Relaxed structures: Fe

The outermost plane of Fe on both faces of a (0001) film of Fe was replaced by Co, Ni or Cu. The film has 5 atoms in its cell. They relaxed, at the in-plane lattice that an earlier step gave it.

A (0001) film of Fe, about 10 Å thick, with Co for the outermost Fe, spin-polarized, relaxed in PBEsol (VASP) (doubtful):
5
Lattice="2.4272 0 0 -1.2136 2.102 0 0 0 20.5785" pbc="T T F"
Co 1.214 0.701 6.433
Fe 0 1.401 8.356
Fe 1.214 0.701 10.289
Fe 0 1.401 12.223
Co 1.214 0.701 14.145

A (0001) film of Fe, about 10 Å thick, with Ni for the outermost Fe, spin-polarized, relaxed in PBEsol (VASP) (doubtful):
5
Lattice="2.4272 0 0 -1.2136 2.102 0 0 0 20.5785" pbc="T T F"
Ni 1.214 0.701 6.375
Fe 0 1.401 8.355
Fe 1.214 0.701 10.289
Fe 0 1.401 12.223
Ni 1.214 0.701 14.203

A (0001) film of Fe, about 10 Å thick, with Cu for the outermost Fe, relaxed in PBEsol (VASP) (doubtful):
5
Lattice="2.4272 0 0 -1.2136 2.102 0 0 0 20.5785" pbc="T T F"
Cu 1.214 0.701 6.331
Fe 0 1.401 8.427
Fe 1.214 0.701 10.289
Fe 0 1.401 12.151
Cu 1.214 0.701 14.247
